Relaxed structures: CsHgFCl2

Films of CsHgFCl2 with (010) faces were cut to different thicknesses. Each has the bulk's composition, and bare surfaces. Indices refer to the conventional cell of the ordered crystal (P21/m). The in-plane lattice was held at the bulk's, and all atoms relaxed.

CsHgFCl2 (P21/m), relaxed in r2SCAN (VASP):
{"group": "P2_1/m", "cell": {"a": 7.592, "b": 4.604, "c": 8.389, "beta": 104.58}, "sites": [["Cl", "2e", 0.2996, 0.25, 0.0381], ["Cl", "2e", 0.3901, 0.25, 0.6139], ["Cs", "2e", 0.1237, 0.75, 0.3177], ["F", "2e", 0.1077, 0.75, 0.6946], ["Hg", "2e", 0.3943, 0.75, 0.7916]]}

The (010) surface of CsHgFCl2 (P21/m), 4.5 Å film, relaxed in PBEsol (our DFT code):
10
Lattice="8.4148 -0.0004 0 -1.9486 7.3172 0 0 0 15.2444" pbc="T T F"
Cs 2.932 0.169 5.928
Cl 2.542 3.779 5.9
Cl 6.952 4.451 6.003
F 5.136 1.318 7.057
Hg 5.428 3.514 7.517
Hg 1.039 3.802 7.728
F 1.33 5.998 8.187
Cl -0.486 2.866 9.242
Cl 3.924 3.537 9.344
Cs 3.535 7.148 9.317

The (010) surface of CsHgFCl2 (P21/m), 4.5 Å film, relaxed in r2SCAN (VASP):
10
Lattice="8.3904 0.0182 0 -1.9268 7.3418 0 0 0 15.2444" pbc="T T F"
Cs 2.901 0.118 5.874
Cl 2.58 3.825 5.876
Cl 6.914 4.602 6.023
F 5.114 1.349 7.024
Hg 5.365 3.547 7.471
Hg 1.099 3.813 7.773
F 1.35 6.011 8.22
Cl -0.45 2.758 9.221
Cl 3.884 3.535 9.368
Cs 3.563 7.242 9.371

The (010) surface of CsHgFCl2 (P21/m), 6.7 Å film, relaxed in PBEsol (our DFT code):
15
Lattice="8.4148 -0.0004 0 -1.9486 7.3172 0 0 0 17.4888" pbc="T T F"
Cl 6.404 5.307 6.287
Cs 2.697 0.475 6.397
F 5.541 1.111 6.383
Cl 1.605 4.091 6.389
Hg 6.042 3.075 6.769
Cl 7.792 2.255 8.744
Cl 4.149 2.957 8.744
Hg 1.45 4.169 8.744
F 1.371 6.567 8.744
Cs 4.226 6.636 8.744
Hg 6.042 3.075 10.72
Cs 2.697 0.475 11.092
F 5.541 1.111 11.106
Cl 1.605 4.091 11.1
Cl 6.404 5.307 11.201

The (010) surface of CsHgFCl2 (P21/m), 6.7 Å film, relaxed in r2SCAN (VASP):
15
Lattice="8.3904 0.0182 0 -1.9268 7.3418 0 0 0 17.4888" pbc="T T F"
F 5.556 1.099 6.328
Cs 2.608 0.552 6.364
Cl 1.665 4.17 6.363
Cl 6.441 5.331 6.355
Hg 6.059 3.069 6.735
Cl -0.516 2.178 8.744
Cl 4.161 2.904 8.744
Hg 1.409 4.231 8.744
F 1.246 6.606 8.744
Cs 4.146 6.659 8.744
Hg 6.059 3.069 10.754
Cs 2.608 0.552 11.125
Cl 1.665 4.17 11.126
Cl 6.441 5.331 11.134
F 5.556 1.099 11.161

The (010) surface of CsHgFCl2 (P21/m), 9.0 Å film, relaxed in PBEsol (our DFT code):
20
Lattice="8.4148 -0.0004 0 -1.9486 7.3172 0 0 0 19.7332" pbc="T T F"
Cl 2.885 4.383 6.122
Cs 2.588 0.596 6.177
Cl 6.35 5.842 6.155
F 5.163 1.693 6.464
Hg 5.866 3.62 6.55
Cl -0.152 2.481 7.316
Hg 1.681 4.171 8.195
F 1.363 6.434 8.474
Cs 6.096 0.036 8.67
Cl 4.895 3.833 9.218
Cl 1.571 3.484 10.515
Cs 0.37 7.28 11.063
F 5.104 0.883 11.259
Hg 4.785 3.146 11.539
Cl 6.618 4.836 12.417
Hg 0.601 3.697 13.184
F 1.303 5.624 13.27
Cl 0.116 1.474 13.579
Cl 3.581 2.933 13.611
Cs 3.878 6.72 13.557

The (010) surface of CsHgFCl2 (P21/m), 11.2 Å film, relaxed in PBEsol (our DFT code):
25
Lattice="8.4148 -0.0004 0 -1.9486 7.3172 0 0 0 21.9776" pbc="T T F"
Cs 2.549 0.792 6.39
F 5.419 1.134 6.356
Cl 2.106 4.313 6.369
Cl 6.79 5.185 6.79
Hg 5.953 3.028 6.987
Hg 0.908 4.331 8.537
F 1.018 6.545 8.638
Cs 4.007 6.48 8.588
Cl -0.349 2.165 8.706
Cl 4.16 2.8 8.882
Cs 2.308 0.666 10.989
F 5.768 0.757 10.989
Hg 5.959 2.83 10.989
Cl 1.818 4.377 10.989
Cl 6.509 5.108 10.989
Cl 4.16 2.8 13.096
Cl -0.349 2.165 13.271
F 1.018 6.545 13.339
Hg 0.908 4.331 13.441
Cs 4.007 6.48 13.389
Hg 5.953 3.028 14.99
Cl 6.79 5.185 15.187
Cs 2.549 0.792 15.587
F 5.419 1.134 15.622
Cl 2.106 4.313 15.609

The (010) surface of CsHgFCl2 (P21/m), 11.2 Å film, relaxed in r2SCAN (VASP):
25
Lattice="8.3904 0.0182 0 -1.9268 7.3418 0 0 0 21.9776" pbc="T T F"
F 5.408 1.145 6.234
Cs 2.504 0.749 6.26
Cl 2.145 4.352 6.27
Cl 6.74 5.244 6.651
Hg 5.904 3.071 6.846
Hg 0.947 4.336 8.482
Cs 4.009 6.557 8.549
Cl -0.306 2.158 8.627
F 0.997 6.552 8.581
Cl 4.171 2.784 8.825
Cs 2.3 0.664 10.989
F 5.776 0.787 10.989
Hg 5.961 2.874 10.989
Cl 1.843 4.435 10.989
Cl 6.505 5.166 10.989
Cl 4.171 2.784 13.152
Cl -0.306 2.158 13.351
F 0.997 6.552 13.397
Cs 4.009 6.557 13.429
Hg 0.947 4.336 13.496
Hg 5.904 3.071 15.132
Cl 6.74 5.244 15.327
Cs 2.504 0.749 15.718
F 5.408 1.145 15.744
Cl 2.145 4.352 15.708
